Relaxed structures: Ga5Al3As2Sb6

A uniaxial stress strained Ga5Al3As2Sb6 along [010]. Positive strain is tensile. Indices refer to the conventional cell of the ordered crystal (Pm). The atoms and the rest of the lattice relaxed, so that the only stress is the imposed one.

Ga5Al3As2Sb6 (Pm), +0.8% uniaxial strain along [010], relaxed in PBEsol (VASP):
{"group": "Pm", "cell": {"a": 7.321, "b": 4.287, "c": 13.962, "beta": 90.03}, "sites": [["Al", "1a", 0.3332, 0, 0.2494], ["Al", "1b", 0.1641, 0.5, 0.987], ["Al", "1b", 0.8489, 0.5, 0.7433], ["As", "1b", 0.1662, 0.5, 0.8091], ["As", "1b", 0.8346, 0.5, 0.5646], ["Ga", "1a", 0.3214, 0, 0.7556], ["Ga", "1a", 0.6675, 0, 0.997], ["Ga", "1a", 0.6794, 0, 0.5098], ["Ga", "1b", 0.1537, 0.5, 0.5051], ["Ga", "1b", 0.8328, 0.5, 0.2507], ["Sb", "1a", 0.3293, 0, 0.0576], ["Sb", "1a", 0.3295, 0, 0.5667], ["Sb", "1a", 0.6704, 0, 0.3184], ["Sb", "1a", 0.6708, 0, 0.8083], ["Sb", "1b", 0.1664, 0.5, 0.316], ["Sb", "1b", 0.8319, 0.5, 0.0618]]}

Ga5Al3As2Sb6 (Pm), +1.6% uniaxial strain along [010], relaxed in PBEsol (VASP):
{"group": "Pm", "cell": {"a": 7.297, "b": 4.321, "c": 13.947, "beta": 90.04}, "sites": [["Al", "1a", 0.3322, 0, 0.2495], ["Al", "1b", 0.1644, 0.5, 0.9871], ["Al", "1b", 0.8495, 0.5, 0.7435], ["As", "1b", 0.168, 0.5, 0.809], ["As", "1b", 0.8336, 0.5, 0.5645], ["Ga", "1a", 0.322, 0, 0.7558], ["Ga", "1a", 0.6677, 0, 0.9972], ["Ga", "1a", 0.6795, 0, 0.51], ["Ga", "1b", 0.1538, 0.5, 0.5052], ["Ga", "1b", 0.8318, 0.5, 0.2507], ["Sb", "1a", 0.3278, 0, 0.0575], ["Sb", "1a", 0.3284, 0, 0.5666], ["Sb", "1a", 0.6711, 0, 0.3183], ["Sb", "1a", 0.6727, 0, 0.8081], ["Sb", "1b", 0.1671, 0.5, 0.3157], ["Sb", "1b", 0.8305, 0.5, 0.0616]]}

Ga5Al3As2Sb6 (Pm), +2.4% uniaxial strain along [010], relaxed in PBEsol (VASP):
{"group": "Pm", "cell": {"a": 7.277, "b": 4.355, "c": 13.928, "beta": 90.05}, "sites": [["Al", "1a", 0.3322, 0, 0.2497], ["Al", "1b", 0.1643, 0.5, 0.9871], ["Al", "1b", 0.8499, 0.5, 0.7436], ["As", "1b", 0.1695, 0.5, 0.8088], ["As", "1b", 0.8321, 0.5, 0.5644], ["Ga", "1a", 0.3225, 0, 0.756], ["Ga", "1a", 0.6676, 0, 0.9972], ["Ga", "1a", 0.6789, 0, 0.5103], ["Ga", "1b", 0.1533, 0.5, 0.5054], ["Ga", "1b", 0.8319, 0.5, 0.251], ["Sb", "1a", 0.3263, 0, 0.0573], ["Sb", "1a", 0.3268, 0, 0.5665], ["Sb", "1a", 0.6726, 0, 0.3181], ["Sb", "1a", 0.6745, 0, 0.8079], ["Sb", "1b", 0.1687, 0.5, 0.3156], ["Sb", "1b", 0.829, 0.5, 0.0615]]}

Ga5Al3As2Sb6 (Pm), +2.4% uniaxial strain along [010], other dimensions held, relaxed in PBEsol (VASP):
{"group": "Pm", "cell": {"a": 7.343, "b": 4.355, "c": 13.979, "beta": 90.03}, "sites": [["Al", "1a", 0.3324, 0, 0.2498], ["Al", "1b", 0.1644, 0.5, 0.9873], ["Al", "1b", 0.8495, 0.5, 0.7438], ["As", "1b", 0.168, 0.5, 0.809], ["As", "1b", 0.8334, 0.5, 0.5645], ["Ga", "1a", 0.3221, 0, 0.7559], ["Ga", "1a", 0.6675, 0, 0.9973], ["Ga", "1a", 0.6792, 0, 0.51], ["Ga", "1b", 0.1534, 0.5, 0.5055], ["Ga", "1b", 0.8323, 0.5, 0.2509], ["Sb", "1a", 0.3277, 0, 0.0573], ["Sb", "1a", 0.3279, 0, 0.5664], ["Sb", "1a", 0.6716, 0, 0.3179], ["Sb", "1a", 0.6729, 0, 0.8079], ["Sb", "1b", 0.1675, 0.5, 0.3156], ["Sb", "1b", 0.8302, 0.5, 0.0614]]}
